Relaxed structures: La3Rh18GaSi11

A second Ga atom was put on Si sites at different distances from the first, in Ga-doped LaRh6Si4. All runs used one cell of 33 atoms, in which the atoms and the lattice relaxed.

La3Rh18GaSi11 (C2), relaxed in r2SCAN:
{"group": "C2", "cell": {"a": 10.389, "b": 12.138, "c": 8.011, "beta": 104.22}, "sites": [["Ga", "2b", 0, 0.0372, 0.5], ["La", "2a", 0, 0.3332, 0], ["La", "4c", 0.1667, 0.8335, 0.6659], ["Rh", "2a", 0, 0.8, 0], ["Rh", "2b", 0, 0.6332, 0.5], ["Rh", "4c", 0.0665, 0.4336, 0.3678], ["Rh", "4c", 0.0668, 0.5991, 0.8659], ["Rh", "4c", 0.1018, 0.1013, 0.8075], ["Rh", "4c", 0.1032, 0.9316, 0.2943], ["Rh", "4c", 0.1652, 0.3007, 0.6672], ["Rh", "4c", 0.1676, 0.1328, 0.169], ["Rh", "4c", 0.2336, 0.9332, 0.0328], ["Rh", "4c", 0.2386, 0.1016, 0.5342], ["Si", "2a", 0, 0.0001, 0], ["Si", "4c", 0.0649, 0.2307, 0.371], ["Si", "4c", 0.102, 0.7312, 0.2949], ["Si", "4c", 0.1663, 0.5, 0.6663], ["Si", "4c", 0.167, 0.5378, 0.1671], ["Si", "4c", 0.2309, 0.7311, 0.0364]]}

La3Rh18GaSi11 (C2), relaxed in PBEsol:
{"group": "C2", "cell": {"a": 10.332, "b": 12.09, "c": 7.974, "beta": 104.36}, "sites": [["Ga", "2b", 0, 0.0361, 0.5], ["La", "2a", 0, 0.3332, 0], ["La", "4c", 0.1667, 0.8334, 0.6658], ["Rh", "2a", 0, 0.7999, 0], ["Rh", "2b", 0, 0.6333, 0.5], ["Rh", "4c", 0.0665, 0.4335, 0.3678], ["Rh", "4c", 0.0667, 0.5991, 0.8661], ["Rh", "4c", 0.1017, 0.1014, 0.8071], ["Rh", "4c", 0.1031, 0.9318, 0.2945], ["Rh", "4c", 0.1653, 0.3006, 0.6672], ["Rh", "4c", 0.1677, 0.1329, 0.1688], ["Rh", "4c", 0.2336, 0.9333, 0.0327], ["Rh", "4c", 0.2383, 0.1016, 0.5342], ["Si", "2a", 0, 0.0002, 0], ["Si", "4c", 0.0653, 0.231, 0.3701], ["Si", "4c", 0.1014, 0.7318, 0.296], ["Si", "4c", 0.1663, 0.5, 0.6664], ["Si", "4c", 0.1671, 0.5365, 0.1672], ["Si", "4c", 0.2314, 0.7317, 0.0352]]}

La3Rh18Ga2Si10 (C2), close pair, relaxed in r2SCAN:
{"group": "C2", "cell": {"a": 10.386, "b": 12.219, "c": 7.994, "beta": 103.92}, "sites": [["Ga", "4c", 0.0637, 0.2317, 0.3714], ["La", "2a", 0, 0.3326, 0], ["La", "4c", 0.1674, 0.8338, 0.6661], ["Rh", "2a", 0, 0.8009, 0], ["Rh", "2b", 0, 0.6348, 0.5], ["Rh", "4c", 0.0644, 0.438, 0.3669], ["Rh", "4c", 0.0671, 0.6004, 0.8666], ["Rh", "4c", 0.0987, 0.9345, 0.2986], ["Rh", "4c", 0.1036, 0.0962, 0.8022], ["Rh", "4c", 0.1683, 0.1295, 0.162], ["Rh", "4c", 0.1748, 0.3027, 0.6742], ["Rh", "4c", 0.2337, 0.9327, 0.0321], ["Rh", "4c", 0.2368, 0.0976, 0.535], ["Si", "2a", 0, 0.0002, 0], ["Si", "2b", 0, 0.0382, 0.5], ["Si", "4c", 0.1017, 0.7314, 0.2953], ["Si", "4c", 0.1655, 0.5379, 0.1666], ["Si", "4c", 0.1673, 0.4998, 0.6668], ["Si", "4c", 0.231, 0.7305, 0.0378]]}

La3Rh18Ga2Si10 (C2), close pair, relaxed in PBEsol:
{"group": "C2", "cell": {"a": 10.33, "b": 12.168, "c": 7.957, "beta": 104.05}, "sites": [["Ga", "4c", 0.0641, 0.5655, 0.8706], ["La", "2b", 0, 0.6658, 0.5], ["La", "4c", 0.1674, 0.1672, 0.1661], ["Rh", "2a", 0, 0.968, 0], ["Rh", "2b", 0, 0.1341, 0.5], ["Rh", "4c", 0.0645, 0.7711, 0.8668], ["Rh", "4c", 0.0671, 0.9339, 0.3667], ["Rh", "4c", 0.0987, 0.2677, 0.7988], ["Rh", "4c", 0.1036, 0.4296, 0.302], ["Rh", "4c", 0.1682, 0.463, 0.6623], ["Rh", "4c", 0.1744, 0.6358, 0.1738], ["Rh", "4c", 0.2337, 0.266, 0.5322], ["Rh", "4c", 0.2367, 0.431, 0.0352], ["Si", "2a", 0, 0.3709, 0], ["Si", "2b", 0, 0.3334, 0.5], ["Si", "4c", 0.101, 0.0654, 0.7965], ["Si", "4c", 0.1654, 0.8701, 0.6664], ["Si", "4c", 0.1673, 0.8331, 0.1668], ["Si", "4c", 0.2316, 0.0644, 0.5366]]}

La3Rh18Ga2Si10 (C2), middle pair, relaxed in r2SCAN:
{"group": "C2", "cell": {"a": 10.42, "b": 12.129, "c": 8.044, "beta": 104.42}, "sites": [["Ga", "4c", 0.1661, 0.8706, 0.6659], ["La", "2b", 0, 0.6666, 0.5], ["La", "4c", 0.1667, 0.1666, 0.1673], ["Rh", "2a", 0, 0.9663, 0], ["Rh", "2b", 0, 0.1339, 0.5], ["Rh", "4c", 0.0638, 0.7646, 0.8708], ["Rh", "4c", 0.0703, 0.9369, 0.3602], ["Rh", "4c", 0.0951, 0.4345, 0.2991], ["Rh", "4c", 0.0995, 0.2665, 0.8], ["Rh", "4c", 0.1656, 0.4668, 0.6645], ["Rh", "4c", 0.1683, 0.6332, 0.1661], ["Rh", "4c", 0.2303, 0.2651, 0.5398], ["Rh", "4c", 0.2312, 0.4341, 0.0261], ["Si", "2a", 0, 0.3715, 0], ["Si", "2b", 0, 0.3333, 0.5], ["Si", "4c", 0.0642, 0.5645, 0.8709], ["Si", "4c", 0.102, 0.0637, 0.7965], ["Si", "4c", 0.1671, 0.8334, 0.1666], ["Si", "4c", 0.2314, 0.0639, 0.5387]]}

La3Rh18Ga2Si10 (C2), middle pair, relaxed in PBEsol:
{"group": "C2", "cell": {"a": 10.362, "b": 12.081, "c": 8.005, "beta": 104.54}, "sites": [["Ga", "4c", 0.166, 0.5362, 0.1657], ["La", "2a", 0, 0.3331, 0], ["La", "4c", 0.1667, 0.8332, 0.6675], ["Rh", "2a", 0, 0.8004, 0], ["Rh", "2b", 0, 0.6332, 0.5], ["Rh", "4c", 0.0639, 0.4315, 0.3706], ["Rh", "4c", 0.0701, 0.6036, 0.8604], ["Rh", "4c", 0.0954, 0.1011, 0.7992], ["Rh", "4c", 0.0995, 0.9331, 0.3001], ["Rh", "4c", 0.1656, 0.1335, 0.1648], ["Rh", "4c", 0.1681, 0.2997, 0.666], ["Rh", "4c", 0.2305, 0.9318, 0.0396], ["Rh", "4c", 0.2313, 0.1009, 0.5266], ["Si", "2a", 0, 0.9999, 0], ["Si", "2b", 0, 0.0368, 0.5], ["Si", "4c", 0.0648, 0.2317, 0.3697], ["Si", "4c", 0.1017, 0.7308, 0.2975], ["Si", "4c", 0.1671, 0.5001, 0.6665], ["Si", "4c", 0.232, 0.731, 0.0378]]}

La3Rh18Ga2Si10 (C2), far pair, relaxed in r2SCAN:
{"group": "C2", "cell": {"a": 10.38, "b": 12.223, "c": 7.996, "beta": 103.95}, "sites": [["Ga", "4c", 0.1026, 0.731, 0.2969], ["La", "2a", 0, 0.3334, 0], ["La", "4c", 0.166, 0.8334, 0.667], ["Rh", "2a", 0, 0.8027, 0], ["Rh", "2b", 0, 0.6258, 0.5], ["Rh", "4c", 0.0688, 0.4333, 0.367], ["Rh", "4c", 0.0706, 0.596, 0.8708], ["Rh", "4c", 0.0997, 0.9382, 0.2984], ["Rh", "4c", 0.1, 0.1011, 0.8024], ["Rh", "4c", 0.1611, 0.3021, 0.667], ["Rh", "4c", 0.1673, 0.1336, 0.1666], ["Rh", "4c", 0.2292, 0.0974, 0.5303], ["Rh", "4c", 0.2315, 0.9333, 0.0328], ["Si", "2a", 0, 0.0003, 0], ["Si", "2b", 0, 0.0384, 0.5], ["Si", "4c", 0.0655, 0.2312, 0.3719], ["Si", "4c", 0.167, 0.4998, 0.6673], ["Si", "4c", 0.1673, 0.5378, 0.1676], ["Si", "4c", 0.2299, 0.7316, 0.0378]]}

La3Rh18Ga2Si10 (C2), far pair, relaxed in PBEsol:
{"group": "C2", "cell": {"a": 10.324, "b": 12.172, "c": 7.959, "beta": 104.09}, "sites": [["Ga", "4c", 0.1021, 0.0649, 0.798], ["La", "2b", 0, 0.6668, 0.5], ["La", "4c", 0.1659, 0.1668, 0.1671], ["Rh", "2a", 0, 0.9592, 0], ["Rh", "2b", 0, 0.1359, 0.5], ["Rh", "4c", 0.0688, 0.7664, 0.867], ["Rh", "4c", 0.0702, 0.9295, 0.3706], ["Rh", "4c", 0.0998, 0.2713, 0.7984], ["Rh", "4c", 0.0999, 0.4345, 0.3021], ["Rh", "4c", 0.1613, 0.6352, 0.1673], ["Rh", "4c", 0.1674, 0.467, 0.6666], ["Rh", "4c", 0.2294, 0.4308, 0.0306], ["Rh", "4c", 0.2316, 0.2667, 0.5325], ["Si", "2a", 0, 0.3706, 0], ["Si", "2b", 0, 0.3338, 0.5], ["Si", "4c", 0.0663, 0.5651, 0.8707], ["Si", "4c", 0.1669, 0.833, 0.1674], ["Si", "4c", 0.1673, 0.8702, 0.6679], ["Si", "4c", 0.2303, 0.0655, 0.5369]]}
